Relaxed structures: Hf2Ti2C3

In Hf2Ti2C3, every C atom was replaced by Si or Ge. Each began in the structure of Hf2Ti2C3, and the atoms and the lattice relaxed within its symmetry.

Hf2Ti2C3 (C2/m), relaxed in PBEsol (GPAW):
{"group": "C2/m", "cell": {"a": 10.644, "b": 3.207, "c": 5.399, "beta": 103.49}, "sites": [["C", "2a", 0, 0, 0], ["C", "4i", 0.2499, 0, 0.7398], ["Hf", "4i", 0.1197, 0.5, 0.8661], ["Ti", "4i", 0.1415, 0, 0.3561]]}

Hf2Ti2C3 (C2/m), relaxed in SOGGA (VASP):
{"group": "C2/m", "cell": {"a": 10.598, "b": 3.194, "c": 5.379, "beta": 103.37}, "sites": [["C", "2a", 0, 0, 0], ["C", "4i", 0.25, 0.5, 0.2597], ["Hf", "4i", 0.1199, 0.5, 0.8666], ["Ti", "4i", 0.1412, 0, 0.3565]]}

Hf2Ti2Si3 (C2/m), relaxed in PBEsol (GPAW):
{"group": "C2/m", "cell": {"a": 9.848, "b": 3.614, "c": 6.925, "beta": 111.58}, "sites": [["Hf", "4i", 0.1255, 0.5, 0.7918], ["Si", "2a", 0, 0, 0], ["Si", "4i", 0.1716, 0.5, 0.2087], ["Ti", "4i", 0.1229, 0, 0.4337]]}

Hf2Ti2Si3 (C2/m), relaxed in SOGGA (VASP):
{"group": "C2/m", "cell": {"a": 9.795, "b": 3.601, "c": 6.914, "beta": 111.68}, "sites": [["Hf", "4i", 0.1265, 0.5, 0.7928], ["Si", "2a", 0, 0, 0], ["Si", "4i", 0.1705, 0.5, 0.2085], ["Ti", "4i", 0.1228, 0, 0.4338]]}

Hf2Ti2Ge3 (C2/m), relaxed in PBEsol (GPAW):
{"group": "C2/m", "cell": {"a": 10.103, "b": 3.713, "c": 6.897, "beta": 109.82}, "sites": [["Ge", "2a", 0, 0, 0], ["Ge", "4i", 0.1841, 0.5, 0.2099], ["Hf", "4i", 0.1151, 0.5, 0.7785], ["Ti", "4i", 0.123, 0, 0.4317]]}

Hf2Ti2Ge3 (C2/m), relaxed in SOGGA (VASP):
{"group": "C2/m", "cell": {"a": 10.05, "b": 3.696, "c": 6.886, "beta": 109.87}, "sites": [["Ge", "2a", 0, 0, 0], ["Ge", "4i", 0.1835, 0.5, 0.2095], ["Hf", "4i", 0.1158, 0.5, 0.7795], ["Ti", "4i", 0.1231, 0, 0.4319]]}
